Crystal record: Cu3AgHg2Si2Se4Te4 (C2)

Cu3AgHg2Si2Se4Te4 was built from Cu2HgSiSe2Te2 (Fmm2) by rearranging the Cu and Hg atoms into a pattern of space group Aem2, then replacing 25% of the Cu by Ag in an ordered pattern.

r2SCAN: meta-GGA DFT (VASP), gave the structure
HSE06: hybrid DFT (VASP), at the r2SCAN geometry
PBEsol: plane-wave DFT (VASP), relaxed for itself

Computing times, on virtual CPUs of a shared AMD EPYC server
Method | k-points | One run
r2SCAN (VASP) | 4×4×3 | 8.7 min on 16 CPUs
PBEsol (VASP) | 4×4×3 | 3.2 min on 8 CPUs
HSE06 (VASP) | 2×2×2 | 3.5 min on 16 CPUs
One run is the wall time to compute the 16-atom cell from scratch, at fixed geometry with those k-points, plus any analysis of its bands, orbitals and charges, which differs between methods.

Spin-orbit coupling is left out of the properties listed below, though the crystal holds Hg and Te. Optical values are for the mean permittivity over polarisations, from direct transitions, broadened by 0.1 eV or more, and lack excitons, local fields and phonons. They have a k-mesh of their own (6×6×4), which can leave them a few per cent off. For HSE06 they come from the transitions of r2SCAN, all moved by the difference between the direct gaps, which can jump by a few tenths of an eV where that gap changes its k-point or its bands. The onset of absorption is not the band gap. In tests on known crystals, it was typically 23% too low in PBEsol and 8% too low in r2SCAN, but 9% too high with the hybrid HSE06.

The crystal is monoclinic (C2). Its primitive cell in extended XYZ format, in Å:
16
Lattice="0.0233 4.2255 -5.9328 0.0233 4.2255 5.9328 8.3713 0.046 0" pbc="T T T"
Si 4.19 4.3 3.183
Si 0.043 4.174 -2.75
Ag 2.128 6.35 -0.219
Hg 6.29 2.147 0.163
Hg 6.313 6.373 0.101
Cu 2.104 2.124 -0.028
Cu 4.059 4.287 -2.771
Cu 0.174 4.187 3.162
Se 2.294 4.394 4.498
Se 6.369 4.257 -1.605
Se 6.235 4.263 4.328
Se 1.938 4.081 -1.435
Te 4.096 6.372 1.749
Te 0.211 2.051 1.728
Te 3.998 2.197 1.728
Te 0.159 6.328 1.749

Property | r2SCAN | HSE06 | PBEsol
Band gap (eV) | 0.43 | 1.00 | 0.07
Formation energy (eV/atom) | −0.199 | n/a | −0.130
Volume per atom (Å³) | 26.23 | n/a | 25.54
Onset of strong absorption (10 per μm), in eV | 1.45 | 1.92 | 1.17

In r2SCAN the gap is direct in this ordered cell; the valence edge is mainly Cu d, Se p and Te p.

At 0 K, the machine-learned potential MACE-MPA-0+D3(BJ) finds no imaginary vibration at the zone centre. Its r2SCAN energy of mixing from Cu2HgSiSe2Te2 and Ag2HgSiSe2Te2 in the Aem2 structure is +12 meV/atom.